Relaxed structures from a DFT study of interstitial Si in C (Fd-3m)

They can include metastable forms and reference structures, such as a clean host or a free molecule. Learned potentials proposed many of the starting structures, and made any amorphous part.

A periodic cell (C280Si, charge +1, net moment 1 μB), relaxed in r2SCAN:
281
Lattice="0 -7.1195 10.6792 -7.1195 -10.6792 0 10.6792 0 -7.1195" pbc="T T T"
C 4.004 -10.229 -6.675
C 9.345 -1.327 -6.678
C 3.118 -9.338 -5.787
C 4.899 -7.562 -5.783
C 6.688 -5.784 -5.79
C 8.485 -4.002 -5.808
C 8.464 -0.434 -5.792
C 2.234 -10.226 -4.899
C 4.008 -8.451 -4.894
C 5.794 -6.674 -4.89
C 7.62 -4.895 -4.933
C 5.853 -3.108 -4.94
C 9.36 -3.108 -4.899
C 7.588 -1.321 -4.906
C 6.782 -3.999 -4.075
C 5.055 -2.136 -4.091
C 3.128 -11.113 -4.007
C 1.346 -9.333 -4.011
C 4.899 -9.339 -4.004
C 3.115 -7.563 -4.005
C 6.684 -7.567 -4
C 4.91 -5.775 -3.994
C 8.492 -2.206 -4.017
C 6.713 -0.406 -4.015
C 5.975 -4.93 -3.195
Si 3.908 -3.033 -3.158
C 2.251 -11.997 -3.118
C 0.469 -10.211 -3.119
C 4.014 -10.227 -3.114
C 2.225 -8.454 -3.114
C 5.788 -8.453 -3.114
C 0.415 -6.7 -3.117
C 3.997 -6.677 -3.097
C 7.601 -6.699 -3.115
C 2.157 -4.954 -3.121
C 7.631 -3.087 -3.136
C 5.855 -1.278 -3.127
C 5.477 -3.955 -2.29
C 3.131 -12.895 -2.224
C -2.219 -11.111 -2.227
C 1.376 -11.089 -2.226
C 4.901 -11.12 -2.224
C -0.451 -9.348 -2.226
C 3.126 -9.336 -2.223
C 1.296 -7.6 -2.22
C 4.895 -7.565 -2.222
C 3 -5.885 -2.208
C -0.461 -5.795 -2.226
C 6.745 -5.817 -2.228
C 1.305 -4.013 -2.221
C 8.486 -3.996 -2.227
C 6.798 -2.129 -2.238
C 2.967 -2.088 -2.097
C 4.301 -4.121 -1.867
C 2.246 -13.784 -1.333
C 0.512 -11.959 -1.337
C 4.016 -12.009 -1.333
C -1.334 -10.232 -1.333
C 2.247 -10.218 -1.332
C 5.788 -10.233 -1.334
C -3.116 -8.454 -1.334
C 0.425 -8.474 -1.331
C 4.007 -8.456 -1.329
C 7.566 -8.456 -1.336
C -1.343 -6.682 -1.335
C 2.155 -6.742 -1.324
C 5.778 -6.674 -1.342
C 0.426 -4.906 -1.331
C 7.607 -4.898 -1.332
C 2.149 -3.106 -1.282
C 5.988 -2.991 -1.349
C 3.992 -1.295 -1.305
C 3.749 -5.107 -1.175
C 4.904 -2.224 -0.465
C 3.126 -14.679 -0.443
C 1.364 -12.887 -0.442
C 4.901 -12.902 -0.444
C -4.006 -11.097 -0.419
C -0.432 -11.115 -0.447
C 3.129 -11.118 -0.442
C -2.227 -9.343 -0.441
C 1.334 -9.349 -0.44
C 4.899 -9.345 -0.442
C -4.003 -7.565 -0.444
C -0.458 -7.575 -0.44
C 3.097 -7.59 -0.432
C 6.673 -7.561 -0.447
C -2.225 -5.788 -0.447
C 1.297 -5.807 -0.428
C 4.852 -5.835 -0.413
C 8.472 -5.785 -0.442
C -0.451 -4.007 -0.446
C 6.733 -3.992 -0.437
C 1.29 -2.221 -0.414
C 2.992 -4.04 -0.348
C 4.013 -13.791 0.447
C -1.331 -12.013 0.44
C 2.242 -12.008 0.45
C 5.789 -12.014 0.445
C 4.012 -10.234 0.45
C -1.339 -8.459 0.449
C 5.785 -8.456 0.447
C -4.893 -8.45 0.449
C -3.112 -6.678 0.443
C 7.564 -6.669 0.439
C -1.326 -4.899 0.436
C 5.766 -4.884 0.425
C 9.351 -4.886 0.448
C 3.99 -3.136 0.442
C 0.473 -13.784 0.456
C -3.118 -10.222 0.458
C 0.448 -10.235 0.45
C 2.219 -8.469 0.456
C 0.427 -6.689 0.455
C 3.99 -6.712 0.479
C 2.152 -4.915 0.511
C 0.421 -3.113 0.465
C 2.216 -1.33 0.453
C 1.346 -14.678 1.339
C -4.01 -12.905 1.333
C -0.443 -12.904 1.332
C 3.125 -12.901 1.338
C -5.785 -11.117 1.339
C -2.227 -11.124 1.333
C 1.338 -11.127 1.338
C 4.901 -11.125 1.336
C 3.116 -9.353 1.342
C -4.004 -9.337 1.342
C -0.445 -9.348 1.338
C 6.677 -9.344 1.332
C -2.224 -7.567 1.338
C 1.329 -7.574 1.343
C 4.889 -7.581 1.35
C 8.452 -7.559 1.33
C -0.448 -5.791 1.341
C 6.668 -5.778 1.321
C 10.228 -5.773 1.335
C 4.886 -4.006 1.329
C -0.448 -2.218 1.339
C 3.095 -5.8 1.36
C 1.297 -4.011 1.371
C 4.005 -15.57 2.224
C -1.338 -13.794 2.218
C 2.233 -13.793 2.226
C -6.67 -12.008 2.226
C -3.117 -12.016 2.221
C 0.444 -12.016 2.223
C 4.012 -12.015 2.227
C -4.893 -10.229 2.228
C -1.338 -10.238 2.222
C 2.228 -10.24 2.229
C 5.79 -10.235 2.223
C -3.113 -8.455 2.229
C 0.446 -8.462 2.23
C 4.006 -8.466 2.236
C 7.566 -8.45 2.217
C -1.327 -6.683 2.227
C 2.217 -6.687 2.241
C 5.781 -6.672 2.219
C 9.338 -6.666 2.222
C 0.429 -4.899 2.247
C 3.997 -4.898 2.225
C 7.56 -4.889 2.217
C 2.217 -3.117 2.231
C 1.331 -16.458 3.108
C -0.449 -14.682 3.108
C 3.119 -14.686 3.111
C -5.781 -12.899 3.117
C -2.23 -12.906 3.109
C 1.335 -12.907 3.11
C 4.901 -12.906 3.113
C -4.005 -11.124 3.113
C -0.454 -11.128 3.107
C 3.118 -11.13 3.116
C 6.683 -11.124 3.108
C 1.335 -9.352 3.117
C -2.224 -9.348 3.116
C 4.9 -9.349 3.117
C 8.463 -9.339 3.102
C -0.439 -7.572 3.119
C 3.114 -7.573 3.123
C 6.678 -7.557 3.105
C -2.2 -5.791 3.109
C 1.331 -5.791 3.126
C 4.893 -5.781 3.109
C -0.443 -4.003 3.124
C 3.111 -4.006 3.116
C -1.337 -15.57 3.998
C 2.224 -15.573 4
C -3.118 -13.795 4.002
C 0.442 -13.794 3.999
C 4.009 -13.804 3.996
C -4.892 -12.012 4.005
C -1.342 -12.018 3.999
C 2.224 -12.021 3.999
C 5.795 -12.016 4
C -3.116 -10.236 4.003
C 0.433 -10.243 3.993
C 4.012 -10.241 4.006
C 7.587 -10.231 3.983
C -1.327 -8.466 4.006
C 2.226 -8.462 4.011
C 5.795 -8.449 3.993
C 0.448 -6.681 4.012
C 4.006 -6.669 3.998
C 7.566 -6.668 3.998
C -1.32 -4.896 4.008
C 2.224 -4.896 4.008
C 0.453 -3.111 4.007
C -0.443 -16.456 4.886
C -2.23 -14.685 4.89
C 1.332 -14.686 4.888
C -4.005 -12.903 4.893
C -0.457 -12.909 4.888
C 3.119 -12.928 4.875
C -2.228 -11.126 4.892
C 1.307 -11.132 4.872
C 4.908 -11.126 4.888
C -0.446 -9.353 4.893
C 3.119 -9.354 4.894
C -4.003 -9.344 4.895
C 6.713 -9.337 4.861
C -2.207 -7.579 4.895
C 1.337 -7.571 4.901
C 4.903 -7.547 4.877
C -0.436 -5.787 4.899
C 3.115 -5.784 4.894
C 1.339 -4.002 4.896
C -3.117 -15.574 5.782
C 0.444 -15.571 5.779
C -4.892 -13.793 5.785
C -1.344 -13.799 5.779
C 2.218 -13.803 5.78
C -3.116 -12.015 5.783
C 0.425 -12.025 5.777
C 4.004 -12.046 5.759
C 2.184 -10.256 5.755
C -1.34 -10.238 5.783
C 0.44 -8.459 5.786
C 4.025 -8.432 5.764
C -1.326 -6.678 5.785
C 2.226 -6.674 5.786
C 5.794 -6.66 5.776
C 0.452 -4.893 5.786
C 2.999 -11.257 6.576
C -2.227 -16.462 6.67
C -4.005 -14.683 6.673
C -0.461 -14.694 6.67
C -2.23 -12.907 6.672
C 1.291 -12.938 6.671
C -4.003 -11.124 6.674
C -0.456 -11.13 6.671
C -2.228 -9.345 6.673
C 1.316 -9.346 6.678
C -0.447 -7.563 6.676
C 3.113 -7.556 6.681
C 1.335 -5.78 6.676
C -3.114 -17.348 7.564
C -4.893 -15.571 7.564
C -1.343 -15.579 7.562
C -3.117 -13.796 7.563
C -1.343 -12.019 7.562
C -3.114 -10.235 7.563
C 0.429 -10.238 7.565
C -1.34 -8.453 7.562
C 2.166 -8.403 7.584
C 0.428 -6.656 7.566
C -4.007 -16.459 8.457
C -5.781 -14.682 8.455
C -2.23 -14.687 8.453
C -4.003 -12.905 8.452
C -2.227 -11.126 8.452
C -0.454 -9.341 8.453
C 1.296 -7.528 8.458
C -4.89 -13.794 9.344
C -3.113 -12.017 9.341
C -1.336 -10.234 9.338
C -4.902 -17.34 9.35
C 0.424 -8.444 9.35
C -5.786 -16.455 10.238
C -0.453 -7.555 10.234

A periodic cell (C128Si, charge +2), relaxed in HSE06:
129
Lattice="7.1195 -7.1195 0 7.1195 0 7.1195 0 -7.1195 7.1195" pbc="T T T"
C 6.708 -5.781 1.331
C 1.297 -0.406 1.336
C 4.271 -4.198 1.536
C 2.962 -2.087 1.482
C 7.529 -8.428 2.221
C 5.753 -6.649 2.211
C 2.138 -3.089 2.27
C 3.76 -5.058 2.393
C 6.651 -7.537 3.105
C 4.848 -5.803 3.143
C 8.453 -5.769 3.109
C 6.709 -3.991 3.121
C 1.281 -2.201 3.131
C 4.882 -2.204 3.103
C 3.105 -0.408 3.129
C 2.994 -3.988 3.194
C 7.543 -10.215 3.999
C 5.769 -8.433 3.991
C 9.324 -8.432 4
C 3.977 -6.683 4.023
C 7.546 -6.653 3.993
C 2.165 -4.894 4.042
C 5.753 -4.87 3.989
C 3.982 -3.11 4.001
C 6.685 -9.319 4.862
C 4.884 -7.545 4.886
C 8.442 -7.543 4.884
C 3.091 -5.779 4.908
C 6.651 -5.765 4.877
C 10.223 -5.788 4.868
C 1.319 -3.987 4.894
C 4.875 -3.989 4.888
C 8.416 -3.996 4.866
C 3.103 -2.202 4.884
C 6.657 -2.211 4.89
C 4.879 -0.428 4.889
C 5.831 -10.212 5.73
C 7.585 -12.002 5.754
C 9.342 -10.215 5.773
C 4.004 -8.426 5.766
C 7.563 -8.429 5.769
C 11.111 -8.437 5.777
C 2.211 -6.67 5.789
C 5.769 -6.651 5.773
C 9.324 -6.66 5.773
C 3.988 -4.881 5.781
C 7.529 -4.88 5.769
C 5.762 -3.097 5.777
C 10.079 -4.142 6.546
C 6.756 -11.095 6.597
C 5.058 -9.243 6.584
C 8.471 -9.314 6.654
C 3.104 -7.549 6.682
C 6.684 -7.521 6.66
C 10.223 -7.545 6.662
C 1.337 -5.771 6.668
C 4.881 -5.767 6.667
C 8.4 -5.792 6.66
C 11.999 -5.76 6.666
C 3.108 -3.988 6.666
C 6.647 -3.99 6.665
C 4.878 -2.206 6.668
C 8.418 -2.213 6.673
C 6.657 -0.429 6.672
Si 3.836 -10.104 7.442
C 5.936 -12.011 7.456
C 7.606 -10.197 7.537
C 9.255 -4.931 7.549
C 7.556 -13.779 7.555
C 9.343 -11.998 7.557
C 11.11 -10.217 7.556
C 2.16 -8.402 7.577
C 5.832 -8.39 7.553
C 9.342 -8.432 7.556
C 12.882 -8.436 7.558
C 3.994 -6.656 7.561
C 7.542 -6.659 7.556
C 11.1 -6.66 7.571
C 5.762 -4.878 7.558
C 7.529 -3.1 7.56
C 5.469 -11.052 8.402
C 8.467 -11.101 8.443
C 6.759 -9.255 8.437
C 10.228 -9.325 8.447
C 8.438 -7.554 8.447
C 4.887 -7.539 8.448
C 11.993 -7.548 8.448
C 3.107 -5.767 8.449
C 6.652 -5.769 8.447
C 4.879 -3.987 8.447
C 10.111 -5.855 8.45
C 8.408 -3.993 8.453
C 6.648 -2.205 8.45
C 9.332 -13.772 9.34
C 7.584 -11.999 9.339
C 11.112 -11.997 9.338
C 9.344 -10.215 9.339
C 12.883 -10.218 9.338
C 7.586 -8.412 9.343
C 11.107 -8.44 9.342
C 5.769 -6.655 9.34
C 7.53 -4.885 9.344
C 5.938 -10.11 9.354
C 3.982 -8.402 9.371
C 9.281 -6.702 9.353
C 10.227 -11.108 10.227
C 8.456 -9.327 10.232
C 12 -9.327 10.226
C 10.21 -7.566 10.239
C 6.661 -7.547 10.229
C 4.881 -5.768 10.228
C 8.413 -5.781 10.242
C 6.653 -3.987 10.229
C 11.11 -13.777 11.118
C 9.332 -12 11.111
C 12.888 -12 11.115
C 7.556 -10.214 11.12
C 11.113 -10.22 11.116
C 5.771 -8.438 11.122
C 9.331 -8.448 11.129
C 7.536 -6.666 11.127
C 12.006 -11.107 11.999
C 10.222 -9.342 12.009
C 8.438 -7.555 12.015
C 6.661 -5.768 12.008
C 12.89 -13.779 12.899
C 11.101 -12.03 12.861
C 9.279 -10.237 12.862
C 7.541 -8.439 12.901

A periodic cell (C128Si, charge +1, net moment 1 μB), relaxed in HSE06:
129
Lattice="7.1195 -7.1195 0 7.1195 0 7.1195 0 -7.1195 7.1195" pbc="T T T"
C 6.714 -5.792 1.324
C 1.297 -0.407 1.331
C 2.954 -2.074 1.459
C 4.289 -4.097 1.701
C 7.529 -8.43 2.22
C 5.755 -6.654 2.209
C 2.137 -3.09 2.265
C 3.733 -5.09 2.374
C 6.65 -7.539 3.104
C 4.837 -5.812 3.132
C 8.453 -5.765 3.107
C 6.707 -3.977 3.107
C 1.283 -2.204 3.129
C 4.887 -2.21 3.085
C 3.106 -0.407 3.126
C 2.985 -4.022 3.196
C 7.539 -10.215 4
C 5.768 -8.434 3.991
C 9.325 -8.433 3.998
C 3.977 -6.686 4.021
C 7.547 -6.651 3.99
C 5.747 -4.868 3.972
C 3.978 -3.119 3.99
C 2.15 -4.896 4.051
C 6.68 -9.323 4.867
C 4.878 -7.546 4.884
C 8.443 -7.543 4.882
C 3.087 -5.781 4.905
C 6.649 -5.76 4.868
C 10.228 -5.783 4.874
C 1.311 -3.99 4.898
C 4.873 -3.99 4.879
C 8.423 -3.99 4.87
C 3.105 -2.207 4.879
C 6.656 -2.212 4.883
C 4.881 -0.429 4.886
C 5.824 -10.212 5.74
C 7.58 -12.001 5.758
C 9.34 -10.217 5.77
C 4.005 -8.424 5.767
C 7.562 -8.428 5.768
C 11.111 -8.438 5.772
C 2.21 -6.67 5.788
C 9.326 -6.659 5.773
C 5.767 -6.647 5.767
C 3.987 -4.882 5.776
C 7.53 -4.879 5.765
C 5.762 -3.1 5.77
C 6.75 -11.104 6.609
C 5.036 -9.238 6.582
C 10.103 -4.118 6.571
C 8.472 -9.315 6.652
C 3.1 -7.548 6.68
C 6.682 -7.518 6.656
C 10.225 -7.546 6.661
C 1.333 -5.774 6.668
C 4.88 -5.766 6.664
C 8.406 -5.786 6.66
C 12.008 -5.759 6.679
C 3.109 -3.987 6.663
C 6.649 -3.989 6.661
C 4.879 -2.209 6.662
C 8.42 -2.211 6.673
C 6.657 -0.432 6.67
C 5.944 -12.034 7.479
C 7.608 -10.196 7.537
Si 3.89 -10.131 7.51
C 5.829 -8.386 7.545
C 7.559 -13.787 7.559
C 9.343 -11.998 7.553
C 11.112 -10.217 7.554
C 2.155 -8.397 7.579
C 9.342 -8.433 7.554
C 12.881 -8.439 7.556
C 3.992 -6.654 7.558
C 7.543 -6.655 7.551
C 11.099 -6.661 7.571
C 5.763 -4.877 7.555
C 9.265 -4.927 7.551
C 7.53 -3.101 7.558
C 5.453 -11.057 8.38
C 8.468 -11.103 8.441
C 10.228 -9.327 8.445
C 6.769 -9.245 8.431
C 8.437 -7.552 8.446
C 4.886 -7.536 8.444
C 11.994 -7.549 8.447
C 3.107 -5.765 8.448
C 6.652 -5.768 8.445
C 4.879 -3.987 8.447
C 6.648 -2.206 8.448
C 10.114 -5.86 8.459
C 8.41 -3.993 8.451
C 9.331 -13.771 9.339
C 7.582 -11.999 9.335
C 11.112 -11.997 9.338
C 9.343 -10.215 9.338
C 12.882 -10.218 9.338
C 5.962 -10.098 9.32
C 7.59 -8.406 9.336
C 11.107 -8.442 9.34
C 5.768 -6.655 9.338
C 9.276 -6.708 9.346
C 7.529 -4.884 9.343
C 3.977 -8.4 9.364
C 10.227 -11.108 10.227
C 8.455 -9.325 10.23
C 11.998 -9.328 10.227
C 10.208 -7.568 10.237
C 6.662 -7.547 10.227
C 4.881 -5.767 10.228
C 8.409 -5.784 10.24
C 6.651 -3.988 10.229
C 11.108 -13.775 11.119
C 9.334 -11.998 11.114
C 12.887 -12 11.118
C 7.558 -10.216 11.117
C 11.113 -10.221 11.119
C 5.767 -8.44 11.113
C 9.33 -8.448 11.129
C 7.535 -6.667 11.126
C 12.006 -11.108 12.004
C 10.223 -9.339 12.012
C 8.436 -7.557 12.015
C 6.66 -5.77 12.011
C 12.887 -13.78 12.902
C 11.104 -12.026 12.874
C 9.29 -10.236 12.872
C 7.539 -8.443 12.898

A periodic cell (C128Si, net moment 2 μB), relaxed in HSE06:
129
Lattice="7.1195 -7.1195 0 7.1195 0 7.1195 0 -7.1195 7.1195" pbc="T T T"
C 6.667 -5.819 1.325
C 4.888 -4.042 1.323
C 3.114 -2.252 1.33
C 1.335 -0.471 1.328
C 7.538 -8.483 2.201
C 5.769 -6.711 2.208
C 3.99 -4.93 2.215
C 2.219 -3.133 2.221
C 6.654 -7.593 3.103
C 4.889 -5.822 3.102
C 8.447 -5.813 3.109
C 3.126 -4.056 3.089
C 6.682 -4.042 3.103
C 4.941 -2.265 3.07
C 1.286 -2.233 3.074
C 3.099 -0.452 3.086
C 9.206 -8.368 3.879
C 4.131 -3.25 3.894
C 7.542 -10.26 4.004
C 5.766 -8.481 3.998
C 3.997 -6.704 3.999
C 7.526 -6.687 3.999
C 2.218 -4.924 4.011
C 5.797 -4.949 3.994
Si 3.053 -2.297 4.846
C 5.071 -0.462 4.811
C 6.653 -9.372 4.891
C 4.884 -7.591 4.891
C 8.392 -7.55 4.886
C 3.114 -5.814 4.892
C 6.663 -5.812 4.887
C 10.222 -5.82 4.914
C 1.285 -4.071 4.911
C 4.941 -4.074 4.878
C 8.46 -4.04 4.889
C 6.723 -2.272 4.871
C 4.544 -1.461 5.685
C 7.537 -12.063 5.78
C 5.766 -10.265 5.782
C 3.996 -8.483 5.779
C 7.534 -8.481 5.783
C 2.224 -6.704 5.78
C 5.771 -6.701 5.781
C 9.232 -6.609 5.818
C 4.002 -4.927 5.778
C 7.548 -4.913 5.784
C 5.87 -3.207 5.778
C 9.205 -10.385 5.894
C 10.472 -8.257 6.028
C 6.654 -11.161 6.67
C 4.884 -9.372 6.672
C 8.391 -9.379 6.714
C 3.113 -7.592 6.672
C 6.654 -7.588 6.675
C 1.334 -5.818 6.672
C 4.887 -5.813 6.67
C 8.39 -5.757 6.683
C 11.994 -5.825 6.663
C 3.099 -4.059 6.692
C 6.702 -4.055 6.67
C 10.227 -4.033 6.675
C 5.075 -2.334 6.682
C 8.462 -2.255 6.671
C 6.7 -0.472 6.671
C 9.979 -7.384 6.878
C 11.128 -10.249 7.537
C 7.569 -13.823 7.56
C 5.769 -12.054 7.553
C 9.344 -12.056 7.577
C 3.997 -10.265 7.559
C 7.526 -10.265 7.577
C 2.224 -8.483 7.56
C 5.771 -8.483 7.561
C 12.945 -8.492 7.573
C 3.999 -6.702 7.562
C 7.523 -6.686 7.577
C 11.078 -6.663 7.599
C 5.776 -4.921 7.561
C 9.322 -4.903 7.573
C 7.569 -3.143 7.564
C 9.23 -8.445 7.656
C 10.222 -9.349 8.443
C 11.993 -7.602 8.438
C 4.886 -4.027 8.448
C 8.447 -11.153 8.451
C 6.663 -9.377 8.452
C 4.887 -7.594 8.45
C 8.389 -7.58 8.507
C 3.109 -5.812 8.45
C 6.652 -5.803 8.461
C 10.221 -5.787 8.476
C 8.45 -4.021 8.461
C 6.679 -2.249 8.455
C 9.345 -13.806 9.327
C 7.561 -12.047 9.336
C 11.117 -12.043 9.341
C 5.796 -10.27 9.316
C 9.344 -10.262 9.334
C 12.894 -10.26 9.338
C 4.002 -8.486 9.336
C 11.111 -8.481 9.338
C 5.775 -6.703 9.343
C 7.553 -4.914 9.349
C 7.548 -8.48 9.351
C 9.323 -6.69 9.36
C 10.231 -11.155 10.228
C 8.46 -9.375 10.225
C 12.004 -9.373 10.227
C 6.701 -7.593 10.209
C 10.226 -7.588 10.231
C 4.886 -5.815 10.237
C 8.449 -5.803 10.242
C 6.66 -4.029 10.235
C 11.127 -13.845 11.135
C 9.344 -12.05 11.12
C 12.894 -12.044 11.124
C 7.586 -10.275 11.108
C 11.116 -10.264 11.119
C 5.869 -8.485 11.057
C 9.345 -8.484 11.118
C 7.569 -6.699 11.121
C 12.003 -11.155 12.01
C 10.23 -9.374 12.009
C 8.462 -7.593 12.008
C 6.678 -5.809 12.015
C 12.943 -13.81 12.89
C 11.112 -12.045 12.902
C 9.344 -10.266 12.9
C 7.582 -8.488 12.895

A periodic cell (C128Si, charge -1, net moment 1 μB), relaxed in HSE06:
129
Lattice="7.1195 -7.1195 0 7.1195 0 7.1195 0 -7.1195 7.1195" pbc="T T T"
C 6.67 -5.817 1.326
C 4.89 -4.041 1.322
C 3.112 -2.255 1.33
C 1.335 -0.472 1.328
C 7.542 -8.487 2.203
C 5.774 -6.71 2.213
C 3.988 -4.936 2.208
C 2.216 -3.141 2.217
C 6.66 -7.595 3.106
C 4.89 -5.823 3.101
C 8.451 -5.812 3.111
C 3.123 -4.074 3.072
C 6.68 -4.041 3.105
C 4.926 -2.274 3.073
C 1.294 -2.237 3.075
C 3.099 -0.457 3.089
C 9.221 -8.387 3.878
C 4.101 -3.282 3.864
C 7.546 -10.263 4.001
C 5.772 -8.485 3.999
C 3.998 -6.705 3.999
C 7.534 -6.69 4.001
C 2.215 -4.928 4.004
C 5.795 -4.949 3.996
C 5.063 -0.46 4.835
C 6.664 -9.372 4.892
C 4.887 -7.594 4.889
C 8.408 -7.558 4.886
C 3.112 -5.815 4.89
C 6.665 -5.814 4.886
C 10.223 -5.82 4.918
C 1.291 -4.072 4.908
C 4.928 -4.073 4.869
C 8.457 -4.038 4.889
Si 3.116 -2.276 4.874
C 6.713 -2.269 4.874
C 4.506 -1.496 5.644
C 7.54 -12.063 5.776
C 5.772 -10.264 5.781
C 3.998 -8.483 5.781
C 7.548 -8.481 5.784
C 2.222 -6.704 5.779
C 5.771 -6.702 5.78
C 9.242 -6.607 5.827
C 4.001 -4.929 5.775
C 7.545 -4.911 5.784
C 5.857 -3.196 5.779
C 9.217 -10.391 5.876
C 10.41 -8.253 6.037
C 6.66 -11.159 6.67
C 4.887 -9.374 6.671
C 8.407 -9.38 6.705
C 3.112 -7.592 6.67
C 6.658 -7.588 6.673
C 1.334 -5.817 6.673
C 4.886 -5.812 6.67
C 8.39 -5.754 6.681
C 11.999 -5.82 6.667
C 3.098 -4.058 6.687
C 6.694 -4.051 6.666
C 10.226 -4.031 6.674
C 5.065 -2.31 6.679
C 8.459 -2.254 6.671
C 6.695 -0.47 6.674
C 9.999 -7.36 6.9
C 11.127 -10.24 7.533
C 7.57 -13.824 7.56
C 9.346 -12.055 7.575
C 5.772 -12.05 7.553
C 3.997 -10.265 7.559
C 7.533 -10.261 7.574
C 2.224 -8.484 7.56
C 5.774 -8.483 7.56
C 12.938 -8.49 7.576
C 3.999 -6.703 7.562
C 7.526 -6.687 7.577
C 11.089 -6.652 7.609
C 5.773 -4.918 7.561
C 9.322 -4.903 7.572
C 7.564 -3.142 7.562
C 9.24 -8.436 7.657
C 10.222 -9.346 8.443
C 11.998 -7.596 8.443
C 4.883 -4.023 8.446
C 8.449 -11.153 8.451
C 6.663 -9.378 8.451
C 4.887 -7.595 8.451
C 8.389 -7.582 8.511
C 3.109 -5.812 8.451
C 6.651 -5.804 8.459
C 10.225 -5.788 8.476
C 8.447 -4.021 8.456
C 6.678 -2.245 8.455
C 9.347 -13.808 9.329
C 7.562 -12.046 9.338
C 11.119 -12.043 9.341
C 5.794 -10.268 9.318
C 9.343 -10.259 9.334
C 12.894 -10.259 9.338
C 4 -8.488 9.336
C 11.113 -8.479 9.338
C 5.774 -6.704 9.345
C 7.551 -4.916 9.347
C 7.544 -8.479 9.352
C 9.322 -6.692 9.361
C 10.232 -11.153 10.227
C 8.457 -9.373 10.226
C 12.004 -9.372 10.227
C 6.694 -7.598 10.214
C 10.227 -7.589 10.232
C 4.885 -5.817 10.24
C 8.447 -5.807 10.242
C 6.66 -4.03 10.233
C 11.127 -13.846 11.143
C 9.345 -12.048 11.123
C 12.894 -12.043 11.124
C 7.582 -10.272 11.111
C 11.117 -10.264 11.119
C 5.855 -8.483 11.068
C 9.343 -8.483 11.118
C 7.564 -6.701 11.122
C 12.005 -11.154 12.013
C 10.232 -9.373 12.01
C 8.458 -7.594 12.009
C 6.677 -5.808 12.017
C 12.939 -13.805 12.893
C 11.113 -12.044 12.904
C 9.342 -10.264 12.899
C 7.577 -8.487 12.896

A periodic cell (C128Si, charge -2), relaxed in HSE06:
129
Lattice="7.1195 -7.1195 0 7.1195 0 7.1195 0 -7.1195 7.1195" pbc="T T T"
C 6.671 -5.819 1.326
C 4.887 -4.043 1.325
C 3.112 -2.255 1.333
C 1.335 -0.472 1.331
C 7.539 -8.49 2.202
C 5.77 -6.71 2.211
C 3.982 -4.934 2.211
C 2.213 -3.14 2.218
C 6.658 -7.593 3.103
C 4.888 -5.82 3.102
C 8.45 -5.816 3.112
C 3.122 -4.065 3.079
C 6.68 -4.04 3.104
C 4.925 -2.274 3.079
C 1.287 -2.238 3.072
C 3.097 -0.466 3.098
C 9.21 -8.398 3.872
C 4.09 -3.266 3.879
C 7.541 -10.265 3.999
C 5.77 -8.484 3.997
C 3.995 -6.704 3.997
C 7.533 -6.694 4.005
C 2.212 -4.926 4.004
C 5.792 -4.945 3.997
C 5.089 -0.467 4.839
C 6.66 -9.373 4.89
C 4.885 -7.593 4.888
C 8.409 -7.564 4.888
C 3.111 -5.811 4.889
C 6.664 -5.814 4.886
C 10.226 -5.832 4.925
C 1.285 -4.074 4.907
C 4.925 -4.066 4.871
C 8.46 -4.041 4.889
C 6.721 -2.271 4.873
Si 3.113 -2.239 4.907
C 4.525 -1.485 5.658
C 7.537 -12.063 5.774
C 5.77 -10.267 5.78
C 3.997 -8.484 5.779
C 7.542 -8.483 5.782
C 2.224 -6.702 5.779
C 5.771 -6.702 5.78
C 9.249 -6.613 5.84
C 4 -4.924 5.774
C 7.545 -4.912 5.785
C 5.867 -3.195 5.78
C 9.206 -10.394 5.864
C 10.422 -8.257 6.035
C 6.657 -11.161 6.671
C 4.885 -9.376 6.67
C 8.406 -9.377 6.7
C 3.112 -7.593 6.67
C 6.657 -7.59 6.674
C 1.336 -5.813 6.672
C 4.885 -5.811 6.669
C 8.384 -5.753 6.68
C 11.998 -5.827 6.667
C 6.697 -4.052 6.663
C 3.096 -4.045 6.677
C 10.227 -4.035 6.674
C 5.093 -2.305 6.674
C 8.461 -2.255 6.671
C 6.702 -0.468 6.675
C 9.992 -7.364 6.899
C 11.128 -10.221 7.517
C 7.574 -13.822 7.56
C 5.77 -12.053 7.554
C 9.35 -12.05 7.572
C 3.995 -10.267 7.56
C 7.532 -10.26 7.57
C 2.224 -8.484 7.562
C 5.771 -8.484 7.561
C 12.949 -8.492 7.576
C 3.998 -6.702 7.561
C 7.523 -6.686 7.578
C 11.076 -6.656 7.607
C 5.773 -4.917 7.559
C 9.317 -4.904 7.572
C 7.566 -3.144 7.562
C 9.247 -8.422 7.652
C 8.45 -11.151 8.448
C 10.225 -9.338 8.431
C 11.998 -7.597 8.436
C 4.882 -4.023 8.442
C 6.663 -9.378 8.45
C 4.885 -7.595 8.452
C 8.381 -7.583 8.511
C 3.11 -5.812 8.451
C 6.647 -5.806 8.458
C 10.221 -5.789 8.475
C 8.447 -4.022 8.457
C 6.679 -2.245 8.454
C 9.35 -13.81 9.333
C 7.563 -12.046 9.337
C 11.12 -12.042 9.34
C 5.792 -10.267 9.319
C 9.347 -10.257 9.328
C 12.892 -10.26 9.335
C 4 -8.489 9.34
C 11.114 -8.477 9.332
C 5.772 -6.705 9.347
C 7.549 -4.917 9.346
C 7.544 -8.479 9.352
C 9.316 -6.692 9.359
C 10.231 -11.154 10.229
C 8.46 -9.375 10.223
C 12.004 -9.371 10.224
C 6.696 -7.601 10.212
C 10.226 -7.589 10.228
C 4.881 -5.821 10.241
C 8.447 -5.806 10.242
C 6.656 -4.031 10.232
C 9.347 -12.055 11.125
C 12.892 -12.047 11.123
C 7.586 -10.274 11.11
C 11.117 -10.265 11.117
C 5.865 -8.483 11.07
C 9.344 -8.483 11.117
C 7.565 -6.701 11.12
C 11.128 -13.864 11.16
C 12.003 -11.158 12.012
C 10.23 -9.375 12.008
C 8.461 -7.593 12.009
C 6.678 -5.809 12.018
C 12.949 -13.807 12.89
C 11.115 -12.051 12.906
C 9.343 -10.267 12.901
C 7.58 -8.486 12.897
